Relaxed structures: ZnS

In ZnS, every Zn atom was replaced by Mg or Cd. Each began in the structure of ZnS, and the atoms and the lattice relaxed within its symmetry.

ZnS (P63mc), relaxed in AM05 (Quantum ESPRESSO):
{"group": "P6_3mc", "cell": {"a": 3.785, "c": 6.209}, "sites": [["S", "2b", "1/3", "2/3", 0.3747], ["Zn", "2b", "1/3", "2/3", 0.0003]]}

ZnS (P63mc), relaxed in r2SCAN (GPAW):
{"group": "P6_3mc", "cell": {"a": 3.798, "c": 6.233}, "sites": [["S", "2b", "1/3", "2/3", 0.3746], ["Zn", "2b", "1/3", "2/3", 0.0004]]}

MgS (P63mc), relaxed in PBEsol (VASP):
{"group": "P6_3mc", "cell": {"a": 4.025, "c": 6.417}, "sites": [["Mg", "2b", "1/3", "2/3", 0.9964], ["S", "2b", "1/3", "2/3", 0.3786]]}

MgS (P63mc), relaxed in AM05 (Quantum ESPRESSO):
{"group": "P6_3mc", "cell": {"a": 4.038, "c": 6.439}, "sites": [["Mg", "2b", "1/3", "2/3", 0.9965], ["S", "2b", "1/3", "2/3", 0.3785]]}

CdS (P63mc), relaxed in AM05 (Quantum ESPRESSO):
{"group": "P6_3mc", "cell": {"a": 4.145, "c": 6.745}, "sites": [["Cd", "2b", "1/3", "2/3", 0.9992], ["S", "2b", "1/3", "2/3", 0.3758]]}
